Orthorhombic CaScIrPt from first principles

CaScIrPt was derived from CaLaIrNi (Amm2) by replacing Ni by Pt, then replacing La by Sc.

The geometry is from PBEsol (VASP, 500 eV cutoff) under symmetry constraints. Values from the machine-learned potential MACE-MPA-0, r2SCAN (VASP) and TM (VASP) follow a separate relaxation.

Computing times, on virtual CPUs of a shared Intel Xeon server
Method | k-points | One run
PBEsol (VASP) | 9×10×10 | 42 s on 6 CPUs
r2SCAN (VASP) | 9×10×10 | 66 s on 8 CPUs
TM (VASP) | 9×10×10 | 55 s on 16 CPUs
HSE06 (VASP) | 5×6×6 | 19 min on 16 CPUs
MACE-MPA-0 | n/a | under 1 s on 1 CPU
One run is the wall time to compute the 4-atom cell from scratch, at fixed geometry with those k-points, plus any analysis of its bands, orbitals and charges, which differs between methods.

The cell's proportions changed by 32% as it relaxed. A machine-learned potential finds that this structure, once disturbed, distorts and gains at least 6 meV per atom. The Fermi velocity is from interpolated bands, which at times puts it 10 to 20% too low. TM is Tao and Mo's meta-GGA, which comes from an expansion of the density matrix. The density of states is a broadened average over interpolated bands, and can be 20% or more from the value at the Fermi level itself.

The crystal is orthorhombic (Amm2). Its primitive cell in extended XYZ format, in Å:
4
Lattice="4.445 0 0 0 1.6093 5.2833 0 -1.6093 5.2833" pbc="T T T"
Ca 0 0 0.063
Pt 2.222 0 4.607
Sc 2.222 0 7.587
Ir 0 0 2.844

At 0 K, local-orbital vdW-DF-C09 in the program SIESTA finds no imaginary vibration at the zone centre, though MACE-MPA-0 finds it unstable, with imaginary vibration in a supercell of 64 atoms (down to 28i cm⁻¹).

Property | PBEsol | MACE-MPA-0 | r2SCAN | TM
Formation energy (eV/atom) | −0.623 | −0.668 | −0.752 | −0.514
Volume per atom (Å³) | 18.90 | 20.07 | 19.81 | 19.04
Bulk modulus (GPa) | n/a | 73 | n/a | n/a
Density of states at E_F (states/eV per atom) | 0.39 | n/a | 0.27 | 0.41
Highest phonon at Γ (cm⁻¹) | n/a | 216 | 236 | n/a
Mean Fermi velocity (10⁵ m/s) | 4.6 | n/a | 4.6 | 4.9

It has no band gap in PBEsol. With 12×13×13 k-points in place of 9×10×10, PBEsol gives a density of states at E_F of 0.33 states/eV per atom and a mean Fermi velocity of 5.4 × 10⁵ m/s.